Trigonal HfTi2Cr2N5 from first principles

This crystal was built from HfTi2Mo2N5 (R-3m; itself made from TiN by substitution) by replacing Mo by Cr.

The geometry is from r2SCAN (our DFT code, 500 eV cutoff) under symmetry constraints. Values from the hybrid HSE06 (our DFT code) and PBEsol (our DFT code) follow a separate relaxation.

Computing times, on virtual CPUs of a shared AMD EPYC server
Method | k-points | One run
r2SCAN (our DFT code) | 11×11×11 | 1.9 min on 2 CPUs
r2SCAN (VASP) | 11×11×11 | not given
PBEsol (our DFT code) | 11×11×11 | 1.7 min on 1 CPU
r2SCAN (our DFT code, second run) | 11×11×11 | 55 s on 2 CPUs
HSE06 (our DFT code) | 10×10×10 | 64 s on 16 CPUs
One run is the wall time to compute the 10-atom cell from scratch, at fixed geometry with those k-points, plus any analysis of its bands, orbitals and charges, which differs between methods.

r2SCAN tends to overstate a metal's moments. HSE06 tends to make a metal's bands too wide and its moments too large, so a GGA is often nearer to measurement. The density of states is a broadened average over interpolated bands, and can be 20% or more from the value at the Fermi level itself. Bulk HfTi2Cr2N5 was computed with parallel spins. At its relaxed geometry under PBEsol, the lower of two antiparallel starts ends about 25 meV per magnetic atom lower, so the moment, gap and stability given are not the ground state's. That test may not hold for r2SCAN, which finds much larger moments.

Property | Method and value
Formation energy (eV/atom) | r2SCAN gives −1.450, HSE06 gives −1.342, PBEsol gives −1.338
Spin moment per atom (μB) | r2SCAN gives 0.50, HSE06 gives 0.53, PBEsol gives 0.38
Volume per atom (Å³) | r2SCAN gives 9.70, HSE06 gives 9.64, PBEsol gives 9.36
Density of states at E_F (states/eV per atom) | r2SCAN gives 0.29, HSE06 gives 0.18, PBEsol gives 0.37

It has no band gap in r2SCAN, and the states at the Fermi level are mainly Ti d and Cr d. It has none in HSE06 either.

At 0 K, the machine-learned potential PET-OMat-S finds no imaginary vibration in a supercell of 40 atoms.

The crystal is trigonal (R-3m). Its primitive cell in extended XYZ format, in Å:
10
Lattice="-3.0463 0 0 1.5232 -2.6382 0 1.5232 0.8794 12.0705" pbc="T T T"
N 0 0 0
N 1.523 -0.879 9.636
N 0 0 7.346
N 0 -1.759 4.725
N -1.523 -0.879 2.435
Ti 0 -1.759 1.166
Ti 0 0 10.905
Cr 0 -1.759 8.51
Cr 0 0 3.561
Hf 1.523 -0.879 6.035